Relaxed structures: ZnSnSi2O7

In ZnSnSi2O7, every Sn atom was replaced by Ge or Hf. Each began in the structure of ZnSnSi2O7, and the atoms and the lattice relaxed within its symmetry.

ZnGeSi2O7 (C2), held on the lattice of ZnSnSi2O7, relaxed in PBEsol:
{"group": "C2", "cell": {"a": 6.527, "b": 8.35, "c": 4.715, "beta": 104.2}, "sites": [["Ge", "2a", 0, 0.6749, 0], ["O", "2b", 0, 0.0654, 0.5], ["O", "4c", 0.105, 0.4955, 0.2747], ["O", "4c", 0.1761, 0.8297, 0.2386], ["O", "4c", 0.2466, 0.651, 0.8222], ["Si", "4c", 0.2122, 0.0046, 0.4046], ["Zn", "2a", 0, 0.298, 0]]}
